Computed properties of MgSn4Se5 (R-3m)

The starting structure is a calculated one from the Alexandria database (agm006130079).

How was it computed?
The geometry is from r2SCAN (VASP, 450 eV cutoff) under symmetry constraints. Values from PBEsol (VASP) and the machine-learned potential PET-OMat-S follow a separate relaxation.

Computing times, on virtual CPUs of a shared Intel Xeon server
Method | k-points | One run
r2SCAN (VASP) | 8×8×8 | 3.4 min on 12 CPUs
PBEsol (VASP) | 8×8×8 | 3.4 min on 2 CPUs
rMS-RPBEl (VASP) | 8×8×8 | 11 min on 2 CPUs
SCAN (VASP) | 8×8×8 | 28 min on 1 CPU
HSE06 (VASP) | 5×5×5 | 63 min on 16 CPUs
PET-OMat-S | n/a | under 1 s on 1 CPU
One run is the wall time to compute the 10-atom cell from scratch, at fixed geometry with those k-points, plus any analysis of its bands, orbitals and charges, which differs between methods.

The density of states is a broadened average over interpolated bands, and can be 20% or more from the value at the Fermi level itself.

Where are the atoms?
data_MgSn4Se5
_symmetry_space_group_name_H-M 'R-3m'
_symmetry_Int_Tables_number 166
_cell_length_a 4.184
_cell_length_b 4.184
_cell_length_c 51.584
_cell_angle_alpha 90
_cell_angle_beta 90
_cell_angle_gamma 120
loop_
_atom_site_label
_atom_site_fract_x
_atom_site_fract_y
_atom_site_fract_z
Mg1 0 0 0
Se1 0 0 0.5
Se2 0 0 0.098
Se3 0 0 0.3051
Sn1 0 0 0.201
Sn2 0 0 0.3972

What does the calculation predict?
Property | Method and value
Formation energy (eV/atom) | r2SCAN gives −0.585, PBEsol gives −0.580, PET-OMat-S gives −0.575
Volume per atom (Å³) | r2SCAN gives 26.07, PBEsol gives 25.31, PET-OMat-S gives 26.51
Bulk modulus (GPa) | PET-OMat-S gives 49
Density of states at E_F (states/eV per atom) | r2SCAN gives 0.02, PBEsol gives 0.04

It has no band gap in r2SCAN.

What is known of its stability?
At 0 K, PET-OMat-S finds no imaginary vibration in a supercell of 40 atoms.